Na4MgZnSi2O8 (P1)

This crystal was modelled from Na2MgSiO4 (Pc) by replacing 50% of the Mg by Zn in an ordered pattern.

Structure relaxed by r2SCAN in the program VASP. Also run on that structure: the hybrid HSE06@PBE (GPAW). Relaxed separately: PBE (Quantum ESPRESSO).

Computing times, on virtual CPUs of a shared server
Method | k-points | One run
r2SCAN (VASP) | 6×4×3 | not given
r2SCAN (GPAW) | 6×4×3 | 7.6 min on 8 CPUs
PBE (Quantum ESPRESSO) | 6×4×3 | not given
mBJ (VASP) | 6×4×3 | not given
HSE06@PBE (GPAW) | 3×2×2 | 2.3 min on 4 CPUs
One run is the wall time to compute the 16-atom cell from scratch, at fixed geometry with those k-points, plus any analysis of its bands, orbitals and charges, which differs between methods.

The crystal is triclinic (P1). Its primitive cell in POSCAR format:
Na4MgZnSi2O8
1.0
-5.2348 0.005 0.001
-0.0052 5.4685 0.0017
5.2118 -0.0071 -6.9867
O Na Zn Mg Si
8 4 1 1 2
Direct
0.3033 0.2087 0.4397
0.3112 0.79 0.943
0.9782 0.1595 0.0542
0.9813 0.8447 0.5578
0.5894 0.7101 0.7742
0.1474 0.3975 0.7175
0.1469 0.6021 0.2207
0.5909 0.2893 0.2762
0.7344 0.6754 0.2492
0.4855 0.8157 0.4942
0.7376 0.3256 0.7505
0.4845 0.184 0.9943
0.0018 0.8125 0.0007
0.0007 0.1861 0.4997
0.2526 0.6861 0.7478
0.2533 0.3127 0.2474

Property | r2SCAN | HSE06@PBE | PBE
Band gap (eV) | 4.19 | 5.38 | 3.45
Formation energy (eV/atom) | −2.549 | n/a | −2.293
Volume per atom (Å³) | 12.50 | n/a | 13.07
Harmonic-mean electron mass (m_e) | 0.444 | n/a | 0.434

In r2SCAN the gap is indirect; the valence edge is mainly O p; the conduction edge is mainly O s and Na s. mBJ in the program VASP disagrees on the harmonic-mean electron mass, giving 0.558 m_e.

At 0 K, the machine-learned potential MACE-MPA-0 finds no imaginary vibration in a supercell of 64 atoms.